Relaxed structures: K2SrPbGe2O7

In K2SrPbGe2O7, every Ge atom was replaced by Si or Sn. Each began in the structure of K2SrPbGe2O7, and the atoms and the lattice relaxed within its symmetry.

K2SrPbGe2O7 (P3), unstable to distortion according to a learned potential, relaxed in PBEsol (GPAW):
{"group": "P3", "cell": {"a": 5.78, "c": 8.112}, "sites": [["Ge", "1a", 0, 0, 0.216], ["Ge", "1a", 0, 0, 0.7651], ["K", "1b", "1/3", "2/3", 0.4584], ["K", "1c", "2/3", "1/3", 0.5707], ["O", "1a", 0, 0, 0.9955], ["O", "3d", 0.0646, 0.3215, 0.7141], ["O", "3d", 0.3223, 0.2571, 0.2796], ["Pb", "1c", "2/3", "1/3", 0.1233], ["Sr", "1b", "1/3", "2/3", 0.8899]]}

K2SrPbGe2O7 (P3), unstable to distortion according to a learned potential, relaxed in vdW-DF3-opt1 (Quantum ESPRESSO):
{"group": "P3", "cell": {"a": 5.747, "c": 8.021}, "sites": [["Ge", "1a", 0, 0, 0.2186], ["Ge", "1a", 0, 0, 0.7633], ["K", "1b", "1/3", "2/3", 0.4593], ["K", "1c", "2/3", "1/3", 0.5649], ["O", "1a", 0, 0, 0.9966], ["O", "3d", 0.063, 0.3214, 0.7144], ["O", "3d", 0.322, 0.2605, 0.2804], ["Pb", "1c", "2/3", "1/3", 0.1185], ["Sr", "1b", "1/3", "2/3", 0.8941]]}

K2SrPbGe2O7 (P3), unstable to distortion according to a learned potential, relaxed in LDA (Quantum ESPRESSO):
{"group": "P3", "cell": {"a": 5.672, "c": 7.875}, "sites": [["Ge", "1a", 0, 0, 0.2201], ["Ge", "1a", 0, 0, 0.763], ["K", "1b", "1/3", "2/3", 0.4599], ["K", "1c", "2/3", "1/3", 0.5647], ["O", "1a", 0, 0, 0.9965], ["O", "3d", 0.0633, 0.3219, 0.7129], ["O", "3d", 0.322, 0.2613, 0.2818], ["Pb", "1c", "2/3", "1/3", 0.1183], ["Sr", "1b", "1/3", "2/3", 0.8933]]}

K2SrPbGe2O7 (P3), unstable to distortion according to a learned potential, relaxed in LAK (VASP):
{"group": "P3", "cell": {"a": 5.839, "c": 8.062}, "sites": [["Ge", "1a", 0, 0, 0.2198], ["Ge", "1a", 0, 0, 0.7644], ["K", "1b", "1/3", "2/3", 0.4592], ["K", "1c", "2/3", "1/3", 0.5631], ["O", "1a", 0, 0, 0.9969], ["O", "3d", 0.0597, 0.3181, 0.7149], ["O", "3d", 0.3203, 0.258, 0.28], ["Pb", "1c", "2/3", "1/3", 0.1206], ["Sr", "1b", "1/3", "2/3", 0.8916]]}

K2SrPbSi2O7 (P3), unstable to distortion according to a learned potential, relaxed in PBEsol (GPAW):
{"group": "P3", "cell": {"a": 5.658, "c": 7.856}, "sites": [["K", "1b", "1/3", "2/3", 0.4583], ["K", "1c", "2/3", "1/3", 0.5796], ["O", "1a", 0, 0, 0.9949], ["O", "3d", 0.071, 0.3068, 0.7213], ["O", "3d", 0.3056, 0.2417, 0.2696], ["Pb", "1c", "2/3", "1/3", 0.1144], ["Si", "1a", 0, 0, 0.2064], ["Si", "1a", 0, 0, 0.7741], ["Sr", "1b", "1/3", "2/3", 0.8996]]}

K2SrPbSi2O7 (P3), unstable to distortion according to a learned potential, relaxed in vdW-DF3-opt1 (Quantum ESPRESSO):
{"group": "P3", "cell": {"a": 5.635, "c": 7.758}, "sites": [["K", "1b", "1/3", "2/3", 0.459], ["K", "1c", "2/3", "1/3", 0.5721], ["O", "1a", 0, 0, 0.9959], ["O", "3d", 0.0687, 0.3066, 0.7211], ["O", "3d", 0.3052, 0.2444, 0.2714], ["Pb", "1c", "2/3", "1/3", 0.1103], ["Si", "1a", 0, 0, 0.2092], ["Si", "1a", 0, 0, 0.7733], ["Sr", "1b", "1/3", "2/3", 0.9028]]}

K2SrPbSi2O7 (P3), unstable to distortion according to a learned potential, relaxed in LDA (Quantum ESPRESSO):
{"group": "P3", "cell": {"a": 5.554, "c": 7.621}, "sites": [["K", "1b", "1/3", "2/3", 0.4598], ["K", "1c", "2/3", "1/3", 0.5717], ["O", "1a", 0, 0, 0.9958], ["O", "3d", 0.0688, 0.3071, 0.72], ["O", "3d", 0.3051, 0.2458, 0.2724], ["Pb", "1c", "2/3", "1/3", 0.1097], ["Si", "1a", 0, 0, 0.2103], ["Si", "1a", 0, 0, 0.7726], ["Sr", "1b", "1/3", "2/3", 0.9031]]}

K2SrPbSn2O7 (P3), unstable to distortion according to a learned potential, relaxed in PBEsol (GPAW):
{"group": "P3", "cell": {"a": 6.036, "c": 8.376}, "sites": [["K", "1b", "1/3", "2/3", 0.4565], ["K", "1c", "2/3", "1/3", 0.5672], ["O", "1a", 0, 0, 0.9954], ["O", "3d", 0.0609, 0.3383, 0.7037], ["O", "3d", 0.342, 0.2729, 0.2919], ["Pb", "1c", "2/3", "1/3", 0.1408], ["Sn", "1a", 0, 0, 0.2292], ["Sn", "1a", 0, 0, 0.7543], ["Sr", "1b", "1/3", "2/3", 0.8698]]}

K2SrPbSn2O7 (P3), unstable to distortion according to a learned potential, relaxed in vdW-DF3-opt1 (Quantum ESPRESSO):
{"group": "P3", "cell": {"a": 6.019, "c": 8.29}, "sites": [["K", "1b", "1/3", "2/3", 0.4573], ["K", "1c", "2/3", "1/3", 0.5626], ["O", "1a", 0, 0, 0.9963], ["O", "3d", 0.0596, 0.3413, 0.7034], ["O", "3d", 0.3445, 0.2799, 0.2927], ["Pb", "1c", "2/3", "1/3", 0.1358], ["Sn", "1a", 0, 0, 0.2335], ["Sn", "1a", 0, 0, 0.7517], ["Sr", "1b", "1/3", "2/3", 0.8744]]}

K2SrPbSn2O7 (P3), unstable to distortion according to a learned potential, relaxed in LDA (Quantum ESPRESSO):
{"group": "P3", "cell": {"a": 5.943, "c": 8.157}, "sites": [["K", "1b", "1/3", "2/3", 0.4573], ["K", "1c", "2/3", "1/3", 0.5627], ["O", "1a", 0, 0, 0.9964], ["O", "3d", 0.06, 0.342, 0.7015], ["O", "3d", 0.3448, 0.2812, 0.2946], ["Pb", "1c", "2/3", "1/3", 0.1366], ["Sn", "1a", 0, 0, 0.2351], ["Sn", "1a", 0, 0, 0.7506], ["Sr", "1b", "1/3", "2/3", 0.8729]]}

K2SrPbSn2O7 (P3), unstable to distortion according to a learned potential, relaxed in LAK (VASP):
{"group": "P3", "cell": {"a": 6.099, "c": 8.316}, "sites": [["K", "1b", "1/3", "2/3", 0.4561], ["K", "1c", "2/3", "1/3", 0.5627], ["O", "1a", 0, 0, 0.9973], ["O", "3d", 0.0581, 0.3349, 0.7043], ["O", "3d", 0.3399, 0.2732, 0.2915], ["Pb", "1c", "2/3", "1/3", 0.1374], ["Sn", "1a", 0, 0, 0.2333], ["Sn", "1a", 0, 0, 0.754], ["Sr", "1b", "1/3", "2/3", 0.8717]]}

K2SrPbSi2O7 (P3), held on the lattice of K2SrPbGe2O7, relaxed in r2SCAN (VASP):
{"group": "P3", "cell": {"a": 5.793, "c": 8.078}, "sites": [["K", "1b", "1/3", "2/3", 0.4557], ["K", "1c", "2/3", "1/3", 0.5939], ["O", "1a", 0, 0, 0.9939], ["O", "3d", 0.0768, 0.2996, 0.7278], ["O", "3d", 0.2988, 0.2291, 0.2606], ["Pb", "1c", "2/3", "1/3", 0.1167], ["Si", "1a", 0, 0, 0.1986], ["Si", "1a", 0, 0, 0.7808], ["Sr", "1b", "1/3", "2/3", 0.8951]]}

K2SrPbSi2O7 (P3), held on the lattice of K2SrPbGe2O7, relaxed in PBEsol (GPAW):
{"group": "P3", "cell": {"a": 5.78, "c": 8.112}, "sites": [["K", "1b", "1/3", "2/3", 0.4536], ["K", "1c", "2/3", "1/3", 0.5992], ["O", "1a", 0, 0, 0.9933], ["O", "3d", 0.0757, 0.3027, 0.7259], ["O", "3d", 0.3009, 0.2339, 0.2621], ["Pb", "1c", "2/3", "1/3", 0.1195], ["Si", "1a", 0, 0, 0.1989], ["Si", "1a", 0, 0, 0.7793], ["Sr", "1b", "1/3", "2/3", 0.892]]}

K2SrPbSi2O7 (P3), held on the lattice of K2SrPbGe2O7, relaxed in LDA (Quantum ESPRESSO):
{"group": "P3", "cell": {"a": 5.672, "c": 7.875}, "sites": [["K", "1b", "1/3", "2/3", 0.4568], ["K", "1c", "2/3", "1/3", 0.5862], ["O", "1a", 0, 0, 0.9945], ["O", "3d", 0.0717, 0.3026, 0.7243], ["O", "3d", 0.3003, 0.2385, 0.2659], ["Pb", "1c", "2/3", "1/3", 0.1165], ["Si", "1a", 0, 0, 0.2031], ["Si", "1a", 0, 0, 0.7776], ["Sr", "1b", "1/3", "2/3", 0.8945]]}
